Relaxed structures: HfTi5Nb2N8

One point defect at a time was put into HfTi5Nb2N8: N vacancy (next to 1 Hf, 2 Nb and 3 Ti); Nb vacancy; N interstitial. The perfect cell has 32 atoms. Its lattice was held, and the atoms relaxed.

HfTi5Nb2N8 (I4/mmm), relaxed in r2SCAN:
{"group": "I4/mmm", "cell": {"a": 6.119, "c": 8.64}, "sites": [["Hf", "2b", 0, 0, 0.5], ["N", "4d", 0, 0.5, 0.25], ["N", "4e", 0, 0, 0.2464], ["N", "8h", 0.2458, 0.2458, 0], ["Nb", "4c", 0, 0.5, 0], ["Ti", "2a", 0, 0, 0], ["Ti", "8f", 0.25, 0.25, 0.25]]}

HfTi5Nb2N8 (I4/mmm), relaxed in r2SCAN+SOC:
{"group": "I4/mmm", "cell": {"a": 6.118, "c": 8.64}, "sites": [["Hf", "2b", 0, 0, 0.5], ["N", "4d", 0, 0.5, 0.25], ["N", "4e", 0, 0, 0.2464], ["N", "8h", 0.2459, 0.2459, 0], ["Nb", "4c", 0, 0.5, 0], ["Ti", "2a", 0, 0, 0], ["Ti", "8f", 0.25, 0.25, 0.25]]}

A neutral N vacancy (next to 1 Hf, 2 Nb and 3 Ti) in HfTi5Nb2N8 (I4/mmm), 32-atom cell, relaxed in r2SCAN:
{"group": "Amm2", "cell": {"a": 8.64, "b": 8.653, "c": 8.653}, "sites": [["Hf", "2a", 0, 0, 0.5013], ["Hf", "2b", 0.5, 0, 0.9996], ["N", "2a", 0, 0, 0.2455], ["N", "2a", 0, 0, 0.754], ["N", "2b", 0.5, 0, 0.7472], ["N", "4c", 0.2452, 0, 0.9986], ["N", "4c", 0.2537, 0, 0.4996], ["N", "4d", 0, 0.2461, 0.9998], ["N", "4e", 0.5, 0.2442, 0.4988], ["N", "8f", 0.2498, 0.2497, 0.7505], ["Nb", "4d", 0, 0.2477, 0.2498], ["Nb", "4e", 0.5, 0.242, 0.2496], ["Ti", "2a", 0, 0, 0.9981], ["Ti", "2b", 0.5, 0, 0.5065], ["Ti", "4c", 0.249, 0, 0.2495], ["Ti", "4c", 0.2532, 0, 0.749], ["Ti", "8f", 0.2513, 0.2489, 0.0004]]}

A neutral N vacancy (next to 1 Hf, 2 Nb and 3 Ti) in HfTi5Nb2N8 (I4/mmm), 32-atom cell, relaxed in PBEsol:
{"group": "Amm2", "cell": {"a": 8.583, "b": 8.595, "c": 8.595}, "sites": [["Hf", "2a", 0, 0, 0.5014], ["Hf", "2b", 0.5, 0, 0.999], ["N", "2a", 0, 0, 0.2449], ["N", "2a", 0, 0, 0.7548], ["N", "2b", 0.5, 0, 0.7469], ["N", "4c", 0.2451, 0, 0.9992], ["N", "4c", 0.2547, 0, 0.4991], ["N", "4d", 0, 0.2453, 0.9999], ["N", "4e", 0.5, 0.2439, 0.4986], ["N", "8f", 0.2501, 0.2496, 0.2503], ["Nb", "4d", 0, 0.2485, 0.25], ["Nb", "4e", 0.5, 0.2472, 0.2495], ["Ti", "2a", 0, 0, 0.9983], ["Ti", "2b", 0.5, 0, 0.5079], ["Ti", "4c", 0.2443, 0, 0.2489], ["Ti", "4c", 0.2522, 0, 0.7496], ["Ti", "8f", 0.2519, 0.2499, 0.0001]]}

A neutral N vacancy (next to 1 Hf, 2 Nb and 3 Ti) in HfTi5Nb2N8 (I4/mmm), 32-atom cell, relaxed in r2SCAN+SOC:
{"group": "Amm2", "cell": {"a": 8.64, "b": 8.653, "c": 8.653}, "sites": [["Hf", "2a", 0, 0, 0.5013], ["Hf", "2b", 0.5, 0, 0.9995], ["N", "2a", 0, 0, 0.2456], ["N", "2a", 0, 0, 0.7539], ["N", "2b", 0.5, 0, 0.7472], ["N", "4c", 0.2453, 0, 0.9986], ["N", "4c", 0.2536, 0, 0.4996], ["N", "4d", 0, 0.2462, 0.9997], ["N", "4e", 0.5, 0.2442, 0.4988], ["N", "8f", 0.2498, 0.2497, 0.7505], ["Nb", "4d", 0, 0.2477, 0.2498], ["Nb", "4e", 0.5, 0.2419, 0.2496], ["Ti", "2a", 0, 0, 0.9982], ["Ti", "2b", 0.5, 0, 0.5065], ["Ti", "4c", 0.2491, 0, 0.2496], ["Ti", "4c", 0.2533, 0, 0.7489], ["Ti", "8f", 0.2512, 0.2486, 0.0004]]}

A neutral Nb vacancy in HfTi5Nb2N8 (I4/mmm), 32-atom cell, relaxed in r2SCAN:
{"group": "Pmmm", "cell": {"a": 6.119, "b": 6.119, "c": 8.64}, "sites": [["Hf", "1c", 0, 0, 0.5], ["Hf", "1f", 0.5, 0.5, 0], ["N", "2q", 0, 0, 0.2464], ["N", "2r", 0, 0.5, 0.2455], ["N", "2s", 0.5, 0, 0.2471], ["N", "2t", 0.5, 0.5, 0.2535], ["N", "4y", 0.2501, 0.2425, 0], ["N", "4z", 0.2529, 0.2543, 0.5], ["Nb", "1b", 0.5, 0, 0], ["Nb", "1d", 0.5, 0, 0.5], ["Nb", "1g", 0, 0.5, 0.5], ["Ti", "8A", 0.2385, 0.2591, 0.2409], ["Ti", "1a", 0, 0, 0], ["Ti", "1h", 0.5, 0.5, 0.5]]}

A neutral Nb vacancy in HfTi5Nb2N8 (I4/mmm), 32-atom cell, relaxed in PBEsol:
{"group": "Pmmm", "cell": {"a": 6.078, "b": 6.078, "c": 8.583}, "sites": [["Hf", "1c", 0, 0, 0.5], ["Hf", "1f", 0.5, 0.5, 0], ["N", "2q", 0, 0, 0.2456], ["N", "2r", 0, 0.5, 0.2454], ["N", "2s", 0.5, 0, 0.2474], ["N", "2t", 0.5, 0.5, 0.2541], ["N", "4y", 0.2477, 0.2436, 0], ["N", "4z", 0.2535, 0.2551, 0.5], ["Nb", "1b", 0.5, 0, 0], ["Nb", "1d", 0.5, 0, 0.5], ["Nb", "1g", 0, 0.5, 0.5], ["Ti", "8A", 0.2401, 0.2578, 0.2413], ["Ti", "1a", 0, 0, 0], ["Ti", "1h", 0.5, 0.5, 0.5]]}

A neutral Nb vacancy in HfTi5Nb2N8 (I4/mmm), 32-atom cell, relaxed in r2SCAN+SOC:
{"group": "Pmmm", "cell": {"a": 6.118, "b": 6.118, "c": 8.64}, "sites": [["Hf", "1c", 0, 0, 0.5], ["Hf", "1f", 0.5, 0.5, 0], ["N", "2q", 0, 0, 0.2465], ["N", "2r", 0, 0.5, 0.2454], ["N", "2s", 0.5, 0, 0.247], ["N", "2t", 0.5, 0.5, 0.2535], ["N", "4y", 0.2502, 0.2426, 0], ["N", "4z", 0.2528, 0.2543, 0.5], ["Nb", "1b", 0.5, 0, 0], ["Nb", "1d", 0.5, 0, 0.5], ["Nb", "1g", 0, 0.5, 0.5], ["Ti", "8A", 0.2384, 0.2593, 0.2409], ["Ti", "1a", 0, 0, 0], ["Ti", "1h", 0.5, 0.5, 0.5]]}

A neutral N interstitial in HfTi5Nb2N8 (I4/mmm), 32-atom cell, relaxed in r2SCAN:
33
Lattice="-6.1187 0 0 0 -6.1187 0 0 0 8.6401" pbc="T T T"
Hf -3.059 -3.059 -0.001
Ti -4.72 -4.717 2.072
Ti -1.399 -4.717 2.072
N -3.059 -3.73 2.144
N 0 -3.059 2.088
N -3.059 -2.389 2.144
Ti -4.72 -1.402 2.072
Ti -1.399 -1.402 2.072
N -3.059 0 2.085
N 0 0 2.077
Ti -3.059 -3.059 4.184
Nb 0 -3.059 4.214
N -4.576 -4.574 4.278
N -1.543 -4.574 4.278
N -4.576 -1.545 4.278
N -1.543 -1.545 4.278
Nb -3.059 0 4.263
Hf 0 0 4.317
Ti -4.584 -4.593 6.424
Ti -1.535 -4.593 6.424
N -3.059 -3.059 6.395
N 0 -3.059 6.41
Ti -4.584 -1.526 6.424
Ti -1.535 -1.526 6.424
N -3.059 0 6.411
N 0 0 6.448
Ti 0 0 8.515
N -4.62 -4.62 8.557
N -1.499 -4.62 8.557
Nb 0 -3.059 8.599
N -4.62 -1.499 8.557
N -1.499 -1.499 8.557
Nb -3.059 0 8.551

A neutral N interstitial in HfTi5Nb2N8 (I4/mmm), 32-atom cell, relaxed in PBEsol:
33
Lattice="-6.0777 0 0 0 -6.0777 0 0 0 8.5832" pbc="T T T"
Ti -4.693 -4.681 2.057
Ti -1.385 -4.681 2.057
N -3.039 -3.705 2.135
N 0 -3.039 2.075
N -3.039 -2.373 2.135
Ti -4.693 -1.397 2.057
Ti -1.385 -1.397 2.057
N -3.039 0 2.072
N 0 0 2.056
N -4.54 -4.539 4.247
N -1.538 -4.539 4.247
Ti -3.039 -3.039 4.171
Nb 0 -3.039 4.199
N -4.54 -1.539 4.247
N -1.538 -1.539 4.247
Nb -3.039 0 4.229
Hf 0 0 4.28
N -3.039 -3.039 6.347
Ti -4.555 -4.56 6.38
Ti -1.523 -4.56 6.38
N 0 -3.039 6.367
Ti -4.555 -1.517 6.38
Ti -1.523 -1.517 6.38
N -3.039 0 6.369
N 0 0 6.412
N -4.592 -4.593 8.501
N -1.486 -4.593 8.501
Nb 0 -3.039 8.53
N -4.592 -1.485 8.501
N -1.486 -1.485 8.501
Nb -3.039 0 8.501
Ti 0 0 8.472
Hf -3.039 -3.039 8.577

A neutral N interstitial in HfTi5Nb2N8 (I4/mmm), 32-atom cell, relaxed in r2SCAN+SOC:
33
Lattice="-6.1183 0 0 0 -6.1183 0 0 0 8.6395" pbc="T T T"
Ti -4.72 -4.716 2.072
Ti -1.398 -4.716 2.072
N -3.059 -3.73 2.143
N 0 -3.059 2.088
N -3.059 -2.389 2.143
Ti -4.72 -1.402 2.072
Ti -1.398 -1.402 2.072
N -3.059 0 2.084
N 0 0 2.077
Ti -3.059 -3.059 4.184
Nb 0 -3.059 4.211
N -4.576 -4.574 4.277
N -1.542 -4.574 4.277
N -4.576 -1.544 4.277
N -1.542 -1.544 4.277
Nb -3.059 0 4.264
Hf 0 0 4.317
Ti -4.582 -4.595 6.423
Ti -1.536 -4.595 6.423
N -3.059 -3.059 6.395
N 0 -3.059 6.41
Ti -4.582 -1.523 6.423
Ti -1.536 -1.523 6.423
N -3.059 0 6.41
N 0 0 6.448
Nb -3.059 0 8.549
Ti 0 0 8.515
N -4.619 -4.619 8.556
N -1.499 -4.619 8.556
Hf -3.059 -3.059 8.638
Nb 0 -3.059 8.6
N -4.619 -1.5 8.556
N -1.499 -1.5 8.556
